Relaxed structures: In2Ga3Al2Sb7

One point defect at a time was put into In2Ga3Al2Sb7: In-on-Al antisite (site 2 of 2); Al-on-Sb antisite (site 5 of 7); Al interstitial. The perfect cell has 28 atoms. Its lattice was held, and the atoms relaxed.

In2Ga3Al2Sb7 (Imm2), relaxed in r2SCAN+D3(BJ)-ATM:
{"group": "Imm2", "cell": {"a": 4.417, "b": 4.419, "c": 43.587}, "sites": [["Al", "2b", 0, 0.5, 0.4269], ["Al", "2b", 0, 0.5, 0.9963], ["Ga", "2b", 0, 0.5, 0.1431], ["Ga", "2b", 0, 0.5, 0.2896], ["Ga", "2b", 0, 0.5, 0.858], ["In", "2b", 0, 0.5, 0.5698], ["In", "2b", 0, 0.5, 0.7164], ["Sb", "2a", 0, 0, 0.0305], ["Sb", "2a", 0, 0, 0.1771], ["Sb", "2a", 0, 0, 0.3238], ["Sb", "2a", 0, 0, 0.4616], ["Sb", "2a", 0, 0, 0.609], ["Sb", "2a", 0, 0, 0.7555], ["Sb", "2a", 0, 0, 0.8923]]}

A neutral In-on-Al antisite (site 2 of 2) in In2Ga3Al2Sb7 (Imm2), 28-atom cell, relaxed in r2SCAN:
28
Lattice="-4.4377 -4.4355 0 4.4377 -4.4355 0 2.2188 -2.2177 21.8875" pbc="T T T"
Al 0 -4.435 0.099
Al 4.438 -4.435 0.099
Sb 0.088 -6.653 1.596
Sb -0.088 -2.218 1.596
Al 2.219 -6.653 3.201
In 2.219 -2.218 3.192
Sb 2.218 -4.515 4.793
Sb -2.218 -4.356 4.793
Ga 0 -4.435 6.278
Ga 4.438 -4.435 6.276
Sb -0.018 -6.654 7.764
Sb 0.018 -2.217 7.764
Ga 2.219 -6.653 9.233
Ga 2.219 -2.218 9.27
Sb -2.216 -4.427 10.73
Sb 2.216 -4.444 10.73
In 0 -4.435 12.437
In 4.438 -4.435 12.425
Sb -0.002 -6.658 14.133
Sb 4.44 -6.648 14.133
Ga 2.219 -6.653 15.611
Ga 2.219 -2.218 15.615
Sb 2.233 -8.87 17.093
Sb 2.205 -4.436 17.093
In 0 -4.435 18.82
In 4.438 -4.435 18.765
Sb 0 -6.678 20.499
Sb 4.438 -6.628 20.499

A neutral In-on-Al antisite (site 2 of 2) in In2Ga3Al2Sb7 (Imm2), 28-atom cell, relaxed in PBEsol:
28
Lattice="-4.4251 -4.423 0 4.4251 -4.423 0 2.2126 -2.2115 21.7412" pbc="T T T"
Al 0 -4.423 0.095
Al 4.425 -4.423 0.096
Sb 0.087 -6.634 1.586
Sb -0.087 -2.212 1.586
Al 2.213 -6.635 3.182
In 2.213 -2.212 3.169
Sb 2.212 -4.499 4.764
Sb -2.212 -4.347 4.764
Ga 0 -4.423 6.239
Ga 4.425 -4.423 6.236
Sb -0.018 -6.636 7.715
Sb 0.018 -2.21 7.715
Ga 2.213 -6.635 9.172
Ga 2.213 -2.212 9.212
Sb -2.208 -4.413 10.661
Sb 2.208 -4.433 10.661
In 4.425 -4.423 12.34
In 0 -4.423 12.357
Sb -0.003 -6.642 14.037
Sb 4.428 -6.627 14.037
Ga 2.213 -6.635 15.504
Ga 2.213 -2.212 15.51
Sb 2.23 -8.844 16.978
Sb 2.195 -4.425 16.978
In 4.425 -4.423 18.631
In 0 -4.423 18.697
Sb 0 -6.663 20.356
Sb 4.425 -6.606 20.356

A neutral In-on-Al antisite (site 2 of 2) in In2Ga3Al2Sb7 (Imm2), 28-atom cell, relaxed in r2SCAN+D3(BJ)-ATM:
28
Lattice="-4.4192 -4.4168 0 4.4192 -4.4168 0 2.2096 -2.2084 21.7934" pbc="T T T"
Al 0 -4.417 0.098
Al 4.419 -4.417 0.099
Sb 0.088 -6.625 1.59
Sb -0.088 -2.209 1.59
Al 2.21 -6.625 3.188
In 2.21 -2.208 3.18
Sb 2.209 -4.496 4.775
Sb -2.209 -4.337 4.775
Ga 0 -4.417 6.252
Ga 4.419 -4.417 6.25
Sb -0.02 -6.626 7.731
Sb 0.02 -2.208 7.731
Ga 2.21 -6.625 9.19
Ga 2.21 -2.208 9.231
Sb -2.207 -4.407 10.682
Sb 2.207 -4.427 10.682
In 0 -4.417 12.382
In 4.419 -4.417 12.371
Sb -0.003 -6.63 14.072
Sb 4.422 -6.62 14.072
Ga 2.21 -6.625 15.541
Ga 2.21 -2.208 15.548
Sb 2.225 -8.832 17.018
Sb 2.194 -4.418 17.018
In 0 -4.417 18.741
In 4.419 -4.417 18.682
Sb 0 -6.651 20.412
Sb 4.42 -6.599 20.412

A neutral Al-on-Sb antisite (site 5 of 7) in In2Ga3Al2Sb7 (Imm2), 28-atom cell, spin-polarized, relaxed in r2SCAN:
28
Lattice="-4.4377 -4.4355 0 4.4377 -4.4355 0 2.2188 -2.2177 21.8875" pbc="T T T"
Al -0.001 -4.434 0.178
Al 4.438 -4.437 0.178
Sb 0 -6.653 1.705
Sb 0 -2.218 1.706
Al -2.215 -6.653 3.233
Al 2.215 -6.653 3.233
Sb -2.219 -4.435 4.765
Sb 2.219 -4.435 4.765
Ga 4.438 -4.516 6.295
Ga 0 -4.355 6.295
Sb 0 -6.653 7.683
Al 0 -2.218 7.694
Ga 2.276 -6.653 9.117
Ga 2.162 -2.218 9.117
Sb -2.219 -4.435 10.628
Sb 2.219 -4.435 10.629
In 0 -8.867 12.393
In 0 -4.439 12.393
Sb 0 -6.653 14.119
Sb 4.438 -6.653 14.123
Ga 2.222 -6.653 15.625
Ga 2.216 -2.218 15.625
Sb 2.219 -8.871 17.12
Sb 2.219 -4.435 17.121
In 0 -4.434 18.839
In 4.438 -4.437 18.839
Sb 0 -6.653 20.559
Sb 4.438 -6.653 20.561

A neutral Al-on-Sb antisite (site 5 of 7) in In2Ga3Al2Sb7 (Imm2), 28-atom cell, spin-polarized, relaxed in PBEsol:
28
Lattice="-4.4251 -4.423 0 4.4251 -4.423 0 2.2126 -2.2115 21.7412" pbc="T T T"
Al 0 -4.421 0.178
Al 4.425 -4.425 0.178
Sb 0 -6.635 1.699
Sb 0 -2.212 1.701
Al -2.209 -6.634 3.222
Al 2.209 -6.635 3.222
Sb -2.213 -4.423 4.748
Sb 2.213 -4.423 4.748
Ga 4.425 -4.506 6.266
Ga 0 -4.34 6.266
Sb 0 -6.635 7.626
Al 0 -2.212 7.642
Ga 2.266 -6.634 9.049
Ga 2.159 -2.212 9.049
Sb -2.213 -4.423 10.547
Sb 2.213 -4.423 10.549
In 0.001 -8.842 12.304
In -0.001 -4.427 12.304
Sb 0 -6.635 14.018
Sb 4.425 -6.635 14.02
Ga 2.217 -6.634 15.517
Ga 2.208 -2.212 15.517
Sb 2.213 -8.846 17.003
Sb 2.213 -4.423 17.004
In 0 -4.422 18.711
In 4.426 -4.424 18.711
Sb 0 -6.635 20.418
Sb 4.425 -6.635 20.42

A neutral Al-on-Sb antisite (site 5 of 7) in In2Ga3Al2Sb7 (Imm2), 28-atom cell, spin-polarized, relaxed in r2SCAN+D3(BJ)-ATM:
28
Lattice="-4.4192 -4.4168 0 4.4192 -4.4168 0 2.2096 -2.2084 21.7934" pbc="T T T"
Al 0 -4.415 0.179
Al 4.42 -4.419 0.179
Sb 0 -6.625 1.7
Sb 0 -2.208 1.701
Al -2.206 -6.625 3.222
Al 2.206 -6.625 3.222
Sb -2.21 -4.417 4.747
Sb 2.21 -4.417 4.747
Ga 4.419 -4.497 6.271
Ga 0 -4.336 6.271
Sb 0 -6.625 7.651
Al 0 -2.208 7.66
Ga 2.269 -6.625 9.074
Ga 2.151 -2.209 9.074
Sb -2.21 -4.417 10.578
Sb 2.21 -4.417 10.579
In 0 -8.83 12.337
In 0 -4.421 12.337
Sb 0 -6.625 14.058
Sb 4.419 -6.625 14.06
Ga 2.213 -6.625 15.557
Ga 2.206 -2.209 15.557
Sb 2.21 -8.834 17.045
Sb 2.21 -4.417 17.045
In 0 -4.416 18.758
In 4.419 -4.418 18.758
Sb 0 -6.625 20.472
Sb 4.419 -6.625 20.474

A neutral Al interstitial in In2Ga3Al2Sb7 (Imm2), 28-atom cell, spin-polarized, relaxed in r2SCAN:
29
Lattice="-4.4377 -4.4355 0 4.4377 -4.4355 0 2.2188 -2.2177 21.8875" pbc="T T T"
Al -0.023 -8.621 0.297
Al 0.025 -4.188 0.298
Sb -0.029 -6.427 1.81
Sb 0.03 -1.991 1.806
Al -2.22 -6.503 3.33
Al 2.221 -6.513 3.27
Sb -2.219 -4.305 4.799
Sb 2.219 -4.333 4.787
Ga -0.004 -8.857 6.271
Ga 0.004 -4.43 6.268
Sb 0.004 -2.238 7.741
Sb -0.004 -6.671 7.757
Ga 2.228 -6.752 9.215
Ga 2.21 -2.312 9.224
Sb -2.225 -4.561 10.697
Sb 2.224 -4.565 10.692
In 0.001 -4.784 12.36
In 4.435 -4.705 12.392
Sb 4.436 -7.002 14.032
Sb -0.001 -6.975 14.136
Ga 2.263 -7.119 15.544
Ga 2.171 -2.679 15.542
Sb 2.327 -4.913 17.144
Sb 2.115 -9.35 17.151
In 4.439 -7.131 17.86
Al 0.001 -5.679 18.244
In -0.005 -8.357 19.134
Sb 4.439 -6.35 20.681
Sb 0.002 -5.799 20.884

A neutral Al interstitial in In2Ga3Al2Sb7 (Imm2), 28-atom cell, spin-polarized, relaxed in PBEsol:
29
Lattice="-4.4251 -4.423 0 4.4251 -4.423 0 2.2126 -2.2115 21.7412" pbc="T T T"
Al 0.009 -8.746 0.241
Al -0.017 -4.322 0.235
Sb -0.047 -6.54 1.744
Sb 0.043 -2.121 1.744
Al 2.21 -6.575 3.194
Al -2.214 -6.597 3.287
Sb -2.218 -4.359 4.727
Sb 2.217 -4.406 4.747
Ga 0.006 -8.834 6.231
Ga -0.006 -4.409 6.209
Sb -0.007 -6.619 7.699
Sb 0.009 -2.217 7.703
Ga 2.211 -6.65 9.169
Ga 2.217 -2.232 9.187
Sb -2.251 -4.445 10.65
Sb 2.254 -4.454 10.655
In 0 -4.48 12.27
In 4.429 -4.52 12.414
Sb 0.002 -6.658 14.025
Sb 4.439 -6.784 14.072
Ga 2.186 -6.785 15.519
Ga 2.257 -2.364 15.543
Sb 2.022 -8.995 17.149
Sb 2.394 -4.591 17.152
In 4.426 -7.179 17.641
Al -0.008 -5.966 17.713
In -0.002 -8.753 19.388
Sb -0.006 -6.106 20.466
Sb 4.423 -6.94 20.561

A neutral Al interstitial in In2Ga3Al2Sb7 (Imm2), 28-atom cell, spin-polarized, relaxed in r2SCAN+D3(BJ)-ATM:
29
Lattice="-4.4192 -4.4168 0 4.4192 -4.4168 0 2.2096 -2.2084 21.7934" pbc="T T T"
Al -0.015 -8.59 0.29
Al 0.016 -4.175 0.289
Sb -0.034 -6.403 1.799
Sb 0.035 -1.986 1.796
Al 2.212 -6.485 3.247
Al -2.211 -6.478 3.319
Sb -2.21 -4.283 4.775
Sb 2.211 -4.317 4.766
Ga -0.003 -8.821 6.243
Ga 0.003 -4.413 6.239
Sb -0.006 -6.642 7.723
Sb 0.005 -2.23 7.706
Ga 2.219 -6.722 9.173
Ga 2.2 -2.303 9.185
Sb 2.217 -4.545 10.648
Sb -2.218 -4.539 10.65
In 0 -4.768 12.304
In 4.418 -4.686 12.345
Sb 4.422 -6.977 13.972
Sb -0.001 -6.944 14.081
Ga 2.257 -7.088 15.476
Ga 2.164 -2.672 15.483
Sb 2.098 -9.307 17.079
Sb 2.319 -4.894 17.079
In 4.419 -7.104 17.78
Al 0 -5.667 18.159
In -0.001 -8.319 19.067
Sb 4.42 -6.339 20.592
Sb 0 -5.724 20.795
